Relaxed structures: Mg3ScZr2

One point defect at a time was put into Mg3ScZr2: Mg vacancy (next to 6 Mg, 4 Sc and 2 Zr); Mg vacancy (next to 8 Mg, 2 Sc and 2 Zr); Sc-on-Zr antisite (next to 5 Mg, 1 Sc and 6 Zr). The perfect cell has 36 atoms. Its lattice was held, and the atoms relaxed.

Mg3ScZr2 (C2/m), relaxed in r2SCAN+D3(BJ):
{"group": "C2/m", "cell": {"a": 19.863, "b": 3.128, "c": 10.062, "beta": 120.39}, "sites": [["Mg", "4i", 0.0529, 0.5, 0.177], ["Mg", "4i", 0.0534, 0.5, 0.68], ["Mg", "4i", 0.1111, 0, 0.9847], ["Sc", "4i", 0.1175, 0, 0.4944], ["Zr", "4i", 0.2208, 0, 0.3469], ["Zr", "4i", 0.2261, 0, 0.8517]]}

A neutral Mg vacancy (next to 6 Mg, 4 Sc and 2 Zr) in Mg3ScZr2 (C2/m), 36-atom cell, relaxed in r2SCAN:
35
Lattice="0 9.4682 0 5.1689 0 -8.7152 -10.0058 4.7341 -0.05" pbc="T T T"
Mg 2.851 3.132 -8.556
Mg 2.858 6.312 -8.608
Mg 2.851 9.493 -8.556
Zr -0.139 3.163 -7.476
Zr -0.129 6.312 -7.456
Zr -0.139 9.461 -7.476
Mg -4.673 6.312 -7.225
Mg -4.691 9.472 -7.211
Mg -4.691 12.62 -7.211
Mg 2.467 4.738 -5.924
Mg 2.467 7.886 -5.924
Zr -2.224 4.718 -5.715
Zr -2.224 7.906 -5.715
Zr -2.171 11.046 -5.721
Sc -5.028 4.702 -4.416
Sc -5.028 7.922 -4.416
Sc -5.006 11.046 -4.436
Sc 0.205 3.148 -4.333
Sc 0.183 6.312 -4.348
Sc 0.205 9.476 -4.333
Zr -2.642 6.312 -3.058
Zr -2.615 3.161 -3.039
Zr -2.615 9.464 -3.039
Mg -7.289 6.312 -2.82
Mg -7.283 9.473 -2.839
Mg -7.283 12.62 -2.839
Mg -0.145 1.578 -1.555
Mg -0.158 4.739 -1.558
Mg -0.158 7.886 -1.558
Zr -4.721 4.728 -1.323
Zr -4.721 7.897 -1.323
Zr -4.715 11.046 -1.329
Mg -7.695 4.729 -0.171
Mg -7.695 7.895 -0.171
Mg -7.706 11.046 -0.171

A neutral Mg vacancy (next to 6 Mg, 4 Sc and 2 Zr) in Mg3ScZr2 (C2/m), 36-atom cell, relaxed in PBEsol:
35
Lattice="0 9.3536 0 5.1221 0 -8.6571 -9.8994 4.6768 -0.0403" pbc="T T T"
Mg 2.823 3.088 -8.486
Mg 2.84 6.236 -8.539
Mg 2.823 9.384 -8.486
Zr -0.145 3.125 -7.427
Zr -0.122 6.236 -7.401
Zr -0.145 9.347 -7.427
Mg -4.629 6.236 -7.144
Mg -4.625 9.356 -7.141
Mg -4.625 12.469 -7.141
Mg 2.438 4.657 -5.876
Mg 2.438 7.814 -5.876
Zr -2.175 4.665 -5.668
Zr -2.175 7.806 -5.668
Zr -2.14 10.913 -5.673
Sc -4.95 4.651 -4.376
Sc -4.95 7.82 -4.376
Sc -4.94 10.913 -4.395
Sc 0.194 3.108 -4.316
Sc 0.179 6.236 -4.321
Sc 0.194 9.364 -4.316
Zr -2.598 3.119 -3.019
Zr -2.621 6.236 -3.033
Zr -2.598 9.352 -3.019
Mg -7.2 6.236 -2.826
Mg -7.193 9.356 -2.816
Mg -7.193 12.469 -2.816
Mg -0.149 1.559 -1.555
Mg -0.163 4.679 -1.561
Mg -0.163 7.793 -1.561
Zr -4.658 4.671 -1.302
Zr -4.658 7.801 -1.302
Zr -4.66 10.913 -1.311
Mg -7.615 4.678 -0.165
Mg -7.615 7.793 -0.165
Mg -7.629 10.913 -0.166

A neutral Mg vacancy (next to 6 Mg, 4 Sc and 2 Zr) in Mg3ScZr2 (C2/m), 36-atom cell, relaxed in r2SCAN+D3(BJ):
35
Lattice="0 9.3843 0 5.1317 0 -8.6549 -9.9314 4.6922 -0.0482" pbc="T T T"
Mg 2.842 3.102 -8.487
Mg 2.843 6.256 -8.542
Mg 2.842 9.41 -8.487
Zr -0.13 3.135 -7.42
Zr -0.133 6.256 -7.402
Zr -0.13 9.377 -7.42
Mg -4.645 6.256 -7.179
Mg -4.659 9.391 -7.168
Mg -4.659 12.506 -7.168
Mg 2.452 4.695 -5.883
Mg 2.452 7.817 -5.883
Zr -2.214 4.675 -5.677
Zr -2.214 7.838 -5.677
Zr -2.151 10.948 -5.685
Sc -5.008 4.664 -4.397
Sc -5.008 7.849 -4.397
Sc -4.971 10.948 -4.414
Sc 0.221 3.12 -4.296
Sc 0.186 6.256 -4.309
Sc 0.221 9.392 -4.296
Zr -2.59 3.135 -3.016
Zr -2.624 6.256 -3.035
Zr -2.59 9.378 -3.016
Mg -7.236 6.256 -2.794
Mg -7.233 9.391 -2.818
Mg -7.233 12.506 -2.818
Mg -0.142 1.564 -1.538
Mg -0.153 4.697 -1.54
Mg -0.153 7.815 -1.54
Zr -4.687 4.682 -1.312
Zr -4.687 7.83 -1.312
Zr -4.673 10.948 -1.324
Mg -7.647 4.686 -0.173
Mg -7.647 7.827 -0.173
Mg -7.65 10.948 -0.174

A neutral Mg vacancy (next to 8 Mg, 2 Sc and 2 Zr) in Mg3ScZr2 (C2/m), 36-atom cell, relaxed in r2SCAN:
35
Lattice="0 9.4682 0 5.1689 0 -8.7152 -10.0058 4.7341 -0.05" pbc="T T T"
Mg 2.871 3.162 -8.601
Mg 2.871 6.306 -8.601
Mg 2.845 9.468 -8.62
Zr -0.142 9.468 -7.469
Zr -0.102 3.149 -7.429
Zr -0.102 6.32 -7.429
Mg -4.693 6.292 -7.206
Mg -4.686 9.468 -7.246
Mg -4.693 12.645 -7.206
Mg 2.448 1.56 -5.934
Mg 2.438 4.734 -5.939
Mg 2.448 7.908 -5.934
Zr -2.181 4.734 -5.664
Zr -2.226 7.876 -5.735
Zr -2.226 11.061 -5.735
Sc -5.045 7.874 -4.452
Sc -5.045 11.063 -4.452
Sc -5.011 4.734 -4.401
Sc 0.219 3.141 -4.338
Sc 0.219 6.327 -4.338
Sc 0.159 9.468 -4.347
Zr -2.658 9.468 -3.07
Zr -2.628 3.145 -3.033
Zr -2.628 6.324 -3.033
Mg -7.296 6.298 -2.837
Mg -7.277 9.468 -2.825
Mg -7.296 12.639 -2.837
Mg -0.129 1.58 -1.536
Mg -0.129 7.889 -1.536
Zr -4.72 4.734 -1.282
Zr -4.73 7.881 -1.328
Zr -4.73 11.055 -1.328
Mg -7.682 7.842 -0.174
Mg -7.682 11.094 -0.174
Mg -7.687 4.734 -0.132

A neutral Mg vacancy (next to 8 Mg, 2 Sc and 2 Zr) in Mg3ScZr2 (C2/m), 36-atom cell, relaxed in PBEsol:
35
Lattice="0 9.3536 0 5.1221 0 -8.6571 -9.8994 4.6768 -0.0403" pbc="T T T"
Mg 2.86 3.134 -8.557
Mg 2.86 6.219 -8.557
Mg 2.832 9.354 -8.556
Zr -0.104 3.112 -7.38
Zr -0.104 6.241 -7.38
Zr -0.137 9.354 -7.416
Mg -4.622 9.354 -7.168
Mg -4.629 6.221 -7.136
Mg -4.629 12.486 -7.136
Mg 2.416 1.548 -5.89
Mg 2.409 4.677 -5.891
Mg 2.416 7.806 -5.89
Zr -2.179 7.786 -5.68
Zr -2.179 10.921 -5.68
Zr -2.143 4.677 -5.636
Sc -4.943 4.677 -4.37
Sc -4.972 7.783 -4.403
Sc -4.972 10.924 -4.403
Sc 0.197 3.109 -4.303
Sc 0.197 6.244 -4.303
Sc 0.156 9.354 -4.312
Zr -2.618 3.113 -3.021
Zr -2.618 6.24 -3.021
Zr -2.629 9.354 -3.044
Mg -7.202 6.224 -2.816
Mg -7.201 9.354 -2.798
Mg -7.202 12.483 -2.816
Mg -0.135 1.583 -1.542
Mg -0.135 7.771 -1.542
Zr -4.665 4.677 -1.273
Zr -4.667 7.787 -1.306
Zr -4.667 10.92 -1.306
Mg -7.608 7.757 -0.163
Mg -7.608 10.95 -0.163
Mg -7.61 4.677 -0.135

A neutral Mg vacancy (next to 8 Mg, 2 Sc and 2 Zr) in Mg3ScZr2 (C2/m), 36-atom cell, relaxed in r2SCAN+D3(BJ):
35
Lattice="0 9.3843 0 5.1317 0 -8.6549 -9.9314 4.6922 -0.0482" pbc="T T T"
Mg 2.833 9.384 -8.556
Mg 2.858 3.133 -8.536
Mg 2.858 6.251 -8.536
Zr -0.103 3.119 -7.374
Zr -0.103 6.265 -7.374
Zr -0.141 9.384 -7.416
Mg -4.661 6.235 -7.161
Mg -4.657 9.384 -7.214
Mg -4.661 12.534 -7.161
Mg 2.433 1.545 -5.893
Mg 2.422 4.692 -5.899
Mg 2.433 7.839 -5.893
Zr -2.214 7.806 -5.696
Zr -2.214 10.963 -5.696
Zr -2.165 4.692 -5.625
Sc -4.976 4.692 -4.378
Sc -5.016 7.806 -4.431
Sc -5.016 10.963 -4.431
Sc 0.227 3.115 -4.29
Sc 0.227 6.27 -4.29
Sc 0.166 9.384 -4.307
Zr -2.601 3.117 -3.006
Zr -2.601 6.268 -3.006
Zr -2.633 9.384 -3.046
Mg -7.241 6.24 -2.816
Mg -7.228 9.384 -2.801
Mg -7.241 12.529 -2.816
Mg -0.123 1.571 -1.519
Mg -0.123 7.814 -1.519
Zr -4.681 4.692 -1.271
Zr -4.694 7.81 -1.32
Zr -4.694 10.959 -1.32
Mg -7.636 7.778 -0.182
Mg -7.636 10.991 -0.182
Mg -7.636 4.692 -0.136

A neutral Sc-on-Zr antisite (next to 5 Mg, 1 Sc and 6 Zr) in Mg3ScZr2 (C2/m), 36-atom cell, relaxed in r2SCAN:
36
Lattice="0 9.4682 0 5.1689 0 -8.7152 -10.0058 4.7341 -0.05" pbc="T T T"
Mg 2.867 3.156 -8.59
Mg 2.841 6.324 -8.609
Mg 2.841 9.456 -8.609
Zr -0.12 3.156 -7.428
Zr -0.137 6.28 -7.424
Zr -0.137 9.5 -7.424
Mg -4.678 6.305 -7.215
Mg -4.678 9.475 -7.215
Mg -4.699 12.624 -7.212
Mg 2.449 1.566 -5.933
Mg 2.449 4.746 -5.933
Mg 2.43 7.89 -5.937
Zr -2.21 4.734 -5.707
Zr -2.197 7.89 -5.723
Zr -2.21 11.046 -5.707
Sc -5.033 7.89 -4.497
Sc -5.026 4.736 -4.426
Sc -5.026 11.044 -4.426
Sc 0.227 3.156 -4.309
Sc 0.196 6.313 -4.319
Sc 0.196 9.467 -4.319
Zr -2.627 6.293 -3.067
Zr -2.627 9.487 -3.067
Zr -2.614 3.156 -3.049
Mg -7.278 6.295 -2.838
Mg -7.278 9.486 -2.838
Mg -7.284 12.624 -2.836
Mg -0.157 7.89 -1.554
Mg -0.145 1.576 -1.55
Mg -0.145 4.736 -1.55
Sc -4.762 7.89 -1.36
Zr -4.713 4.7 -1.307
Zr -4.713 11.08 -1.307
Mg -7.689 4.734 -0.163
Mg -7.693 7.89 -0.16
Mg -7.689 11.046 -0.163

A neutral Sc-on-Zr antisite (next to 5 Mg, 1 Sc and 6 Zr) in Mg3ScZr2 (C2/m), 36-atom cell, relaxed in PBEsol:
36
Lattice="0 9.3536 0 5.1221 0 -8.6571 -9.8994 4.6768 -0.0403" pbc="T T T"
Mg 2.848 3.118 -8.53
Mg 2.82 6.245 -8.549
Mg 2.82 9.344 -8.549
Zr -0.118 3.118 -7.38
Zr -0.134 6.206 -7.374
Zr -0.134 9.383 -7.374
Mg -4.615 6.23 -7.145
Mg -4.615 9.359 -7.145
Mg -4.634 12.471 -7.142
Mg 2.421 1.549 -5.885
Mg 2.421 4.687 -5.885
Mg 2.402 7.795 -5.89
Zr -2.166 4.676 -5.661
Zr -2.153 7.795 -5.679
Zr -2.166 10.914 -5.661
Sc -4.956 4.678 -4.385
Sc -4.955 7.795 -4.445
Sc -4.956 10.911 -4.385
Sc 0.214 3.118 -4.285
Sc 0.183 6.237 -4.295
Sc 0.183 9.352 -4.295
Zr -2.597 3.118 -3.028
Zr -2.614 6.22 -3.045
Zr -2.614 9.37 -3.045
Mg -7.19 6.222 -2.818
Mg -7.19 9.368 -2.818
Mg -7.199 12.471 -2.817
Mg -0.15 1.557 -1.553
Mg -0.15 4.679 -1.553
Mg -0.163 7.795 -1.556
Zr -4.652 4.639 -1.29
Sc -4.7 7.795 -1.336
Zr -4.652 10.951 -1.29
Mg -7.609 4.678 -0.156
Mg -7.612 7.795 -0.153
Mg -7.609 10.911 -0.156

A neutral Sc-on-Zr antisite (next to 5 Mg, 1 Sc and 6 Zr) in Mg3ScZr2 (C2/m), 36-atom cell, relaxed in r2SCAN+D3(BJ):
36
Lattice="0 9.3843 0 5.1317 0 -8.6549 -9.9314 4.6922 -0.0482" pbc="T T T"
Mg 2.855 3.128 -8.523
Mg 2.829 6.27 -8.544
Mg 2.829 9.371 -8.544
Zr -0.118 3.128 -7.373
Zr -0.134 6.227 -7.375
Zr -0.134 9.413 -7.375
Mg -4.646 6.249 -7.171
Mg -4.646 9.392 -7.171
Mg -4.667 12.512 -7.167
Mg 2.435 1.551 -5.892
Mg 2.435 4.705 -5.892
Mg 2.419 7.82 -5.895
Zr -2.195 4.691 -5.669
Zr -2.186 7.82 -5.687
Zr -2.195 10.95 -5.669
Sc -5.006 7.82 -4.471
Sc -4.994 4.694 -4.401
Sc -4.994 10.946 -4.401
Sc 0.237 3.128 -4.268
Sc 0.201 6.258 -4.284
Sc 0.201 9.383 -4.284
Zr -2.59 3.128 -3.023
Zr -2.604 6.24 -3.042
Zr -2.604 9.401 -3.042
Mg -7.226 6.238 -2.816
Mg -7.226 9.403 -2.816
Mg -7.233 12.512 -2.816
Mg -0.14 1.561 -1.532
Mg -0.14 4.696 -1.532
Mg -0.151 7.82 -1.535
Sc -4.728 7.82 -1.353
Zr -4.676 4.66 -1.297
Zr -4.676 10.98 -1.297
Mg -7.641 4.691 -0.167
Mg -7.645 7.82 -0.167
Mg -7.641 10.949 -0.167
